Trigonal Mg2TiGeSe6 from first principles

This crystal was derived from Mg2TiGeO6 (R3; itself made from MgTiO3 by substitution) by replacing O by Se.

The geometry is from PBE (VASP, 520 eV cutoff) under symmetry constraints. Values from the machine-learned potential MACE-MPA-0 follow a separate relaxation.

Computing times, on virtual CPUs of a shared server
Method | k-points | One run
PBE (VASP) | 6×6×6 | 3.9 min on 2 CPUs
TPSS (VASP) | 6×6×6 | 5.4 min on 6 CPUs
MACE-MPA-0 | n/a | under 1 s on 1 CPU
One run is the wall time to compute the 10-atom cell from scratch, at fixed geometry with those k-points, plus any analysis of its bands, orbitals and charges, which differs between methods.

The density of states is a broadened average over interpolated bands, and can be 20% or more from the value at the Fermi level itself. The orbitals' densities at the program's own Fermi level add up to more than the PBE density of states. Two such values in three are over 10% too low, and some by half.

Formation energy (eV/atom): PBE gives −0.784, MACE-MPA-0 gives −0.777
Volume per atom (Å³): PBE gives 23.11, MACE-MPA-0 gives 23.25
Density of states at E_F (states/eV per atom): PBE gives 0.09

It has no band gap in PBE, and the states at the Fermi level are mainly Se p.

At 0 K, MACE-MPA-0 finds almost no stiffness against one strain.

Trigonal, R3 (No. 146, hexagonal axes), with a = 6.630 Å, c = 18.207 Å
Se 9b (0.3572, 0.3180, 0.0870), 9b (0.3194, 0.0261, 0.2483)
Mg 3a (0, 0, 0.3512), 3a (0, 0, 0.6439)
Ti 3a (0, 0, 0.8450)
Ge 3a (0, 0, 0.1540)